Tetragonal YRuRhAs2 from first principles

YRuRhAs2 was modelled from CaRuRhAs2 (I-4m2) by replacing Ca by Y.

How was it computed?
The geometry is from PBEsol (our DFT code, 420 eV cutoff) under symmetry constraints. Values from the hybrid HSE06 (our DFT code) follow a separate relaxation.

Computing times, on virtual CPUs of a shared AMD EPYC server
Method | k-points | One run
PBEsol (our DFT code) | 9×9×9 | 33 s on 1 CPU
r2SCAN (our DFT code) | 9×9×9 | 53 s on 1 CPU
HSE06 (our DFT code) | 7×7×7 | 44 s on 4 CPUs
One run is the wall time to compute the 5-atom cell from scratch, at fixed geometry with those k-points, plus any analysis of its bands, orbitals and charges, which differs between methods.

A machine-learned potential finds that this structure, once disturbed, distorts and gains at least 6 meV per atom. The plasma energy is the unscreened one, from the bands' slopes on the Fermi surface, which was sampled on a fine grid of its own, and not on the k-mesh. It is not the plasmon's energy, which is shifted by transitions between bands. Among metals that have been measured, Drude fits to optical data mostly come within 10% of such values for simple and noble metals. They are up to about 40% lower for transition metals and their compounds, and lower still for strongly correlated ones. The mean over directions is a root mean square, and can be far from the value in any one direction: here the values in the basal plane and along c differ by a factor of up to 1.5. The product ρλ of resistivity and mean free path follows from the Fermi surface alone, which was sampled on a fine grid of its own, and not on the k-mesh. It assumes one mean free path λ for all electrons, and gives neither ρ nor λ by itself. The smaller it is, the less resistivity a thin film's or wire's surfaces add. As a guide to real films it is rough: among metals that have been measured, fits to resistivity against thickness match it for some, and are larger for most, at times tenfold. The mean over directions is a harmonic one, and can be far from the value in any one direction: here the values in the basal plane and along c differ by a factor of up to 1.8. HSE06 tends to make a metal's bands too wide and its moments too large, so a GGA is often nearer to measurement.

Where are the atoms?
data_YRuRhAs2
_symmetry_space_group_name_H-M 'I-4m2'
_symmetry_Int_Tables_number 119
_cell_length_a 4.061
_cell_length_b 4.061
_cell_length_c 10.327
_cell_angle_alpha 90
_cell_angle_beta 90
_cell_angle_gamma 90
loop_
_atom_site_label
_atom_site_fract_x
_atom_site_fract_y
_atom_site_fract_z
Y1 0 0 0
As1 0 0 0.3786
Ru1 0 0.5 0.25
Rh1 0.5 0 0.25

What does the calculation predict?
Formation energy (eV/atom): PBEsol gives −0.792, HSE06 gives −0.992
Volume per atom (Å³): PBEsol gives 17.03, HSE06 gives 17.05
Drude plasma energy (mean over directions), in eV: PBEsol gives 4.04
Resistivity times mean free path, ρλ (mean over directions), in 10⁻¹⁶ Ω m²: PBEsol gives 15.8

It has no band gap in PBEsol. It has none in HSE06 either. VdW-DF2 in the program VASP disagrees on the volume per atom, giving 19.74 Å³.

What is known of its stability?
At 0 K, PBEsol finds no imaginary vibration at the zone centre, though the machine-learned potential PET-MAD-S 1.6 finds it unstable, with imaginary vibration in a supercell of 40 atoms (down to 48i cm⁻¹).